Relaxed structures: Si4Sn3Ge

In Si4Sn3Ge, one Ge atom in 4 was replaced by C or As. All runs used one cell of 32 atoms, in which the atoms and the lattice relaxed.

Si4Sn3Ge (P-43m), relaxed in r2SCAN (VASP):
{"group": "P-43m", "cell": {"a": 5.898}, "sites": [["Ge", "1b", 0.5, 0.5, 0.5], ["Si", "4e", 0.2597, 0.2597, 0.7403], ["Sn", "3d", 0, 0, 0.5]]}

Si4Sn3Ge (P-43m), relaxed in PBEsol (VASP):
{"group": "P-43m", "cell": {"a": 5.883}, "sites": [["Ge", "1b", 0.5, 0.5, 0.5], ["Si", "4e", 0.2598, 0.2598, 0.7402], ["Sn", "3d", 0, 0, 0.5]]}

Si4Sn3Ge (P-43m), relaxed in LDA (CP2K):
{"group": "P-43m", "cell": {"a": 5.809}, "sites": [["Ge", "1b", 0.5, 0.5, 0.5], ["Si", "4e", 0.2591, 0.2591, 0.7409], ["Sn", "3d", 0, 0, 0.5]]}

C substituting for Ge in Si4Sn3Ge (P-43m), 1 in 4, relaxed in r2SCAN (VASP):
{"group": "I-43m", "cell": {"a": 11.64}, "sites": [["C", "2a", 0, 0, 0], ["Ge", "6b", 0, 0, 0.5], ["Si", "8c", 0.1001, 0.1001, 0.1001], ["Si", "24g", 0.1197, 0.3767, 0.3767], ["Sn", "24g", 0.0002, 0.2432, 0.7568]]}

C substituting for Ge in Si4Sn3Ge (P-43m), 1 in 4, relaxed in PBEsol (VASP):
{"group": "I-43m", "cell": {"a": 11.606}, "sites": [["C", "2a", 0, 0, 0], ["Ge", "6b", 0, 0, 0.5], ["Si", "8c", 0.0995, 0.0995, 0.0995], ["Si", "24g", 0.1195, 0.3765, 0.3765], ["Sn", "24g", 0.0001, 0.2427, 0.7573]]}

C substituting for Ge in Si4Sn3Ge (P-43m), 1 in 4, relaxed in LDA (CP2K):
{"group": "I-43m", "cell": {"a": 11.463}, "sites": [["C", "2a", 0, 0, 0], ["Ge", "6b", 0, 0, 0.5], ["Si", "8c", 0.1003, 0.1003, 0.1003], ["Si", "24g", 0.1201, 0.3763, 0.3763], ["Sn", "24g", 0.0002, 0.2431, 0.7569]]}

As substituting for Ge in Si4Sn3Ge (P-43m), 1 in 4, relaxed in r2SCAN (VASP):
{"group": "I-43m", "cell": {"a": 11.818}, "sites": [["As", "2a", 0, 0, 0], ["Ge", "6b", 0, 0, 0.5], ["Si", "8c", 0.1222, 0.1222, 0.1222], ["Si", "24g", 0.1198, 0.3798, 0.3798], ["Sn", "24g", 0.0011, 0.2504, 0.7496]]}

As substituting for Ge in Si4Sn3Ge (P-43m), 1 in 4, relaxed in PBEsol (VASP):
{"group": "I-43m", "cell": {"a": 11.785}, "sites": [["As", "2a", 0, 0, 0], ["Ge", "6b", 0, 0, 0.5], ["Si", "8c", 0.1221, 0.1221, 0.1221], ["Si", "24g", 0.1197, 0.3798, 0.3798], ["Sn", "24g", 0.0013, 0.2503, 0.7497]]}

As substituting for Ge in Si4Sn3Ge (P-43m), 1 in 4, relaxed in LDA (CP2K):
{"group": "I-43m", "cell": {"a": 11.636}, "sites": [["As", "2a", 0, 0, 0], ["Ge", "6b", 0, 0, 0.5], ["Si", "8c", 0.1228, 0.1228, 0.1228], ["Si", "24g", 0.1201, 0.3795, 0.3795], ["Sn", "24g", 0.0012, 0.2504, 0.7496]]}
